Relaxed structures: Ti4CoAl7

Biaxial strain was applied to Ti4CoAl7 in the (001) plane. Positive strain is tensile. Indices refer to the conventional cell of the ordered crystal (Imm2). On the tetragonal axes of the simpler crystal in which Al and Co aren't told apart, (001) is of the type {001}. The atoms and the rest of the lattice relaxed, so that the only stress is the imposed one.

Ti4CoAl7 (Imm2), -1.5% biaxial strain in the (001) plane, relaxed in PBE (Quantum ESPRESSO):
{"group": "Imm2", "cell": {"a": 3.827, "b": 3.855, "c": 24.497}, "sites": [["Al", "2a", 0, 0, 0.2451], ["Al", "2a", 0, 0, 0.4135], ["Al", "2a", 0, 0, 0.5913], ["Al", "2a", 0, 0, 0.7452], ["Al", "2b", 0, 0.5, 0.0015], ["Al", "2b", 0, 0.5, 0.3347], ["Al", "2b", 0, 0.5, 0.5014], ["Co", "2b", 0, 0.5, 0.1688], ["Ti", "2a", 0, 0, 0.0804], ["Ti", "2a", 0, 0, 0.9224], ["Ti", "2b", 0, 0.5, 0.6684], ["Ti", "2b", 0, 0.5, 0.8274]]}

Ti4CoAl7 (Imm2), -3% biaxial strain in the (001) plane, relaxed in PBE (Quantum ESPRESSO):
{"group": "Imm2", "cell": {"a": 3.769, "b": 3.797, "c": 24.725}, "sites": [["Al", "2a", 0, 0, 0.0014], ["Al", "2a", 0, 0, 0.3349], ["Al", "2a", 0, 0, 0.5011], ["Al", "2b", 0, 0.5, 0.2456], ["Al", "2b", 0, 0.5, 0.4135], ["Al", "2b", 0, 0.5, 0.5909], ["Al", "2b", 0, 0.5, 0.7456], ["Co", "2a", 0, 0, 0.1692], ["Ti", "2a", 0, 0, 0.6681], ["Ti", "2a", 0, 0, 0.8276], ["Ti", "2b", 0, 0.5, 0.0799], ["Ti", "2b", 0, 0.5, 0.9224]]}

Ti4CoAl7 (Imm2), -4.5% biaxial strain in the (001) plane, relaxed in PBE (Quantum ESPRESSO):
{"group": "Imm2", "cell": {"a": 3.71, "b": 3.738, "c": 24.948}, "sites": [["Al", "2a", 0, 0, 0.246], ["Al", "2a", 0, 0, 0.4135], ["Al", "2a", 0, 0, 0.5905], ["Al", "2a", 0, 0, 0.7459], ["Al", "2b", 0, 0.5, 0.0013], ["Al", "2b", 0, 0.5, 0.335], ["Al", "2b", 0, 0.5, 0.5008], ["Co", "2b", 0, 0.5, 0.1696], ["Ti", "2a", 0, 0, 0.0795], ["Ti", "2a", 0, 0, 0.9224], ["Ti", "2b", 0, 0.5, 0.6679], ["Ti", "2b", 0, 0.5, 0.8277]]}

Ti4CoAl7 (Imm2), -4.5% biaxial strain in the (001) plane, other dimensions held, relaxed in PBE (Quantum ESPRESSO):
{"group": "Imm2", "cell": {"a": 3.71, "b": 3.738, "c": 24.249}, "sites": [["Al", "2a", 0, 0, 0.2459], ["Al", "2a", 0, 0, 0.4138], ["Al", "2a", 0, 0, 0.5902], ["Al", "2a", 0, 0, 0.7459], ["Al", "2b", 0, 0.5, 0.0012], ["Al", "2b", 0, 0.5, 0.3346], ["Al", "2b", 0, 0.5, 0.5012], ["Co", "2b", 0, 0.5, 0.1691], ["Ti", "2a", 0, 0, 0.08], ["Ti", "2a", 0, 0, 0.9222], ["Ti", "2b", 0, 0.5, 0.6681], ["Ti", "2b", 0, 0.5, 0.8278]]}
